Crystal record: Hf2MoCN2 (P3m1)

This crystal was modelled from Ti2MoCN2 (P3m1; itself made from TiN by substitution) by replacing Ti by Hf.

How was it computed?
VASP relaxed the cell in PBEsol, with PBE PAW potentials (C, N, Mo_sv, Hf_pv), a 520 eV cutoff, Gaussian smearing of 0.1 eV. A copy was also relaxed with the machine-learned potential PET-MAD-S 1.6.

Computing times, on virtual CPUs of a shared server
Method | k-points | One run
PBEsol (VASP) | 14×14×5 | 3.4 min on 1 CPU
LAK (VASP) | 14×14×5 | 13 min on 1 CPU
PET-MAD-S 1.6 | n/a | under 1 s on 1 CPU
One run is the wall time to compute the 6-atom cell from scratch, at fixed geometry with those k-points, plus any analysis of its bands, orbitals and charges, which differs between methods.

The density of states is a broadened average over interpolated bands, and can be 20% or more from the value at the Fermi level itself. The formation energy's elemental references include diamond-cubic C.

Where are the atoms?
data_Hf2MoCN2
_symmetry_space_group_name_H-M 'P3m1'
_symmetry_Int_Tables_number 156
_cell_length_a 3.168
_cell_length_b 3.168
_cell_length_c 7.655
_cell_angle_alpha 90
_cell_angle_beta 90
_cell_angle_gamma 120
loop_
_atom_site_label
_atom_site_fract_x
_atom_site_fract_y
_atom_site_fract_z
C1 0.3333 0.6667 0.1764
N1 0 0 0.5073
N2 0.6667 0.3333 0.8284
Hf1 0 0 0.0093
Hf2 0.3333 0.6667 0.6552
Mo1 0.6667 0.3333 0.3233

What does the calculation predict?
Formation energy (eV/atom): PBEsol gives −1.255, PET-MAD-S 1.6 gives −1.269
Volume per atom (Å³): PBEsol gives 11.09, PET-MAD-S 1.6 gives 11.40
Bulk modulus (GPa): PET-MAD-S 1.6 gives 228
Density of states at E_F (states/eV per atom): PBEsol gives 0.37

It has no band gap in PBEsol, and the states at the Fermi level are mainly Mo d and Hf d.

What is known of its stability?
At 0 K, PET-MAD-S 1.6 finds it unstable, with imaginary vibration in a supercell of 24 atoms (down to 178i cm⁻¹).